Relaxed structures: Ag2SO4

Films of Ag2SO4 with (001) faces were cut to different thicknesses. Each has the bulk's composition, and bare surfaces. The in-plane lattice was held at the bulk's, and all atoms relaxed.

Ag2SO4 (Fddd), relaxed in PBE (VASP):
{"group": "Fddd", "origin": 2, "cell": {"a": 5.658, "b": 11.797, "c": 12.273}, "sites": [["Ag", "16f", 0.125, 0.3262, 0.625], ["O", "32h", 0.0257, 0.3002, 0.4454], ["S", "8a", 0.125, 0.125, 0.125]]}

The (001) surface of Ag2SO4 (Fddd), 6.1 Å film, relaxed in PBE (VASP):
14
Lattice="6.5416 0.0003 0 -2.4473 5.1016 0 0 0 17.7951" pbc="T T F"
O -0.061 2.187 6.335
O 4.155 2.915 6.335
S -1.224 2.551 7.195
Ag 1.297 0.705 7.282
Ag 2.797 4.397 7.282
O 4.94 1.386 8.087
O -0.846 3.716 8.087
O 1.67 1.386 9.708
O 2.425 3.716 9.708
Ag 4.568 0.705 10.513
Ag -0.474 4.397 10.513
S 2.047 2.551 10.6
O 3.21 2.187 11.46
O 0.884 2.915 11.46

The (001) surface of Ag2SO4 (Fddd), 9.2 Å film, relaxed in PBE (VASP):
21
Lattice="6.5416 0.0003 0 -2.4473 5.1016 0 0 0 20.8633" pbc="T T F"
O -0.062 2.195 6.331
O 4.156 2.907 6.331
S -1.224 2.551 7.19
Ag 1.344 0.733 7.27
Ag 2.751 4.369 7.27
O 4.94 1.388 8.09
O -0.846 3.714 8.09
O 1.634 1.389 9.577
O 2.461 3.712 9.577
Ag 5.271 0.96 10.432
S 2.047 2.551 10.432
Ag -1.177 4.142 10.432
O 3.212 2.147 11.286
O 0.882 2.955 11.286
O 5.398 0.434 12.773
O -1.304 4.668 12.773
Ag 3.905 1.962 13.593
Ag 0.189 3.14 13.593
S 0 0 13.674
O 0.449 1.129 14.533
O 3.645 3.973 14.533

The (001) surface of Ag2SO4 (Fddd), 12.3 Å film, relaxed in PBE (VASP):
28
Lattice="6.5416 0.0003 0 -2.4473 5.1016 0 0 0 23.9316" pbc="T T F"
O -0.064 2.186 6.333
O 4.159 2.916 6.333
S -1.224 2.551 7.19
Ag 1.352 0.742 7.294
Ag 2.742 4.36 7.294
O 4.931 1.391 8.093
O -0.837 3.711 8.093
O 1.634 1.392 9.593
O 2.461 3.71 9.593
Ag 5.344 1.037 10.404
S 2.047 2.551 10.442
Ag -1.25 4.065 10.404
O 3.215 2.164 11.31
O 0.879 2.938 11.31
O 5.374 0.387 12.622
O -1.279 4.715 12.622
S 0 0 13.489
Ag 3.245 1.514 13.527
Ag 0.85 3.588 13.527
O 0.414 1.159 14.339
O 3.681 3.943 14.339
O 3.658 1.16 15.839
O 0.437 3.942 15.839
Ag 0.695 1.809 16.638
Ag 3.399 3.293 16.638
S 3.271 0 16.742
O 2.112 0.365 17.599
O 1.983 4.737 17.599

The (001) surface of Ag2SO4 (Fddd), 15.3 Å film, relaxed in PBE (VASP):
35
Lattice="6.5416 0.0003 0 -2.4473 5.1016 0 0 0 26.9999" pbc="T T F"
O -0.063 2.191 6.329
O 4.157 2.911 6.329
S -1.224 2.551 7.188
Ag 1.347 0.736 7.279
Ag 2.747 4.366 7.279
O 4.937 1.39 8.09
O -0.842 3.712 8.09
O 1.623 1.396 9.577
O 2.471 3.706 9.577
Ag 5.344 1.034 10.412
S 2.047 2.551 10.425
Ag -1.25 4.068 10.412
O 3.211 2.152 11.293
O 0.883 2.95 11.293
O 5.378 0.388 12.635
O -1.284 4.714 12.635
S 0 0 13.5
Ag 3.171 1.521 13.5
Ag 0.923 3.581 13.5
O 0.426 1.15 14.364
O 3.669 3.952 14.364
O 3.688 1.157 15.706
O 0.406 3.945 15.706
S 3.271 0 16.575
Ag -0.057 1.581 16.588
Ag 4.151 3.521 16.588
O 2.104 0.392 17.423
O 1.99 4.71 17.423
O -0.079 2.122 18.909
O 4.174 2.98 18.909
Ag 1.417 0.59 19.721
Ag 2.677 4.512 19.721
S -1.224 2.551 19.812
O 4.872 1.421 20.67
O -0.778 3.681 20.67
